Relaxed structures: Co2Pt

The outermost plane of Co on both faces of a (001) film of Co2Pt was replaced by Fe, Ni or Rh. The film has 12 atoms in its cell. They relaxed, at the in-plane lattice that an earlier step gave it.

A (001) film of Co2Pt, about 11 Å thick, spin-polarized, relaxed in PBEsol:
12
Lattice="3.6472 0 0 0 3.6472 0 0 0 22.0164" pbc="T T F"
Pt 1.824 0 6.488
Co 0 1.824 6.643
Co 0 0 8.244
Co 1.824 1.824 8.237
Pt 1.824 0 10.032
Co 0 1.824 10.068
Co 1.824 1.824 11.949
Pt 0 0 11.984
Co 1.824 0 13.772
Co 0 1.824 13.779
Co 1.824 1.824 15.373
Pt 0 0 15.528

A (001) film of Co2Pt, about 11 Å thick, with Fe for the outermost Co, spin-polarized, relaxed in PBEsol:
12
Lattice="3.6472 0 0 0 3.6472 0 0 0 22.0405" pbc="T T F"
Pt 1.824 0 6.476
Fe 0 1.824 6.625
Co 0 0 8.274
Co 1.824 1.824 8.266
Pt 1.824 0 10.043
Co 0 1.824 10.068
Pt 0 0 11.997
Co 1.824 1.824 11.973
Co 1.824 0 13.767
Co 0 1.824 13.774
Fe 1.824 1.824 15.415
Pt 0 0 15.565

A (001) film of Co2Pt, about 11 Å thick, with Ni for the outermost Co, spin-polarized, relaxed in PBEsol:
12
Lattice="3.6472 0 0 0 3.6472 0 0 0 22.0405" pbc="T T F"
Pt 1.824 0 6.518
Ni 0 1.824 6.633
Co 0 0 8.276
Co 1.824 1.824 8.271
Pt 1.824 0 10.049
Co 0 1.824 10.034
Pt 0 0 11.991
Co 1.824 1.824 12.006
Co 1.824 0 13.764
Co 0 1.824 13.77
Ni 1.824 1.824 15.407
Pt 0 0 15.523

A (001) film of Co2Pt, about 11 Å thick, with Rh for the outermost Co, spin-polarized, relaxed in PBEsol:
12
Lattice="3.6472 0 0 0 3.6472 0 0 0 22.0405" pbc="T T F"
Pt 1.824 0 6.482
Rh 0 1.824 6.48
Co 0 0 8.278
Co 1.824 1.824 8.268
Pt 1.824 0 10.049
Co 0 1.824 10.052
Pt 0 0 11.991
Co 1.824 1.824 11.988
Co 1.824 0 13.763
Co 0 1.824 13.773
Pt 0 0 15.558
Rh 1.824 1.824 15.56
